Relaxed structures: NbSSe

A uniaxial stress strained a sheet of NbSSe in its plane, at right angles to a shortest lattice vector. Positive strain is tensile. The atoms and the rest of the lattice relaxed, so that the only stress is the imposed one.

A sheet of NbSSe, +1.5% uniaxial strain in its plane, at right angles to a shortest lattice vector, relaxed in PBEsol (VASP):
3
Lattice="0 3.3456 0 -2.9536 -1.6728 0 0 0 16.242" pbc="T T F"
S -1.965 0 6.516
Nb -0.006 0 8.007
Se -1.967 0 9.726

A sheet of NbSSe, +3% uniaxial strain in its plane, at right angles to a shortest lattice vector, relaxed in PBEsol (VASP):
3
Lattice="0 3.331 0 -2.9973 -1.6655 0 0 0 16.242" pbc="T T F"
S -1.99 0 6.522
Nb -0.012 0 8.006
Se -1.995 0 9.721

A sheet of NbSSe, +4.5% uniaxial strain in its plane, at right angles to a shortest lattice vector, relaxed in PBEsol (VASP):
3
Lattice="0 3.3181 0 -3.0409 -1.659 0 0 0 16.242" pbc="T T F"
S -2.014 0 6.529
Nb -0.017 0 8.006
Se -2.024 0 9.715

A sheet of NbSSe, +4.5% uniaxial strain in its plane, at right angles to a shortest lattice vector, other dimensions held, relaxed in PBEsol (VASP):
3
Lattice="0 3.3602 0 -3.0409 -1.6801 0 0 0 16.242" pbc="T T F"
S -2.017 0 6.536
Nb -0.013 0 8.005
Se -2.025 0 9.709
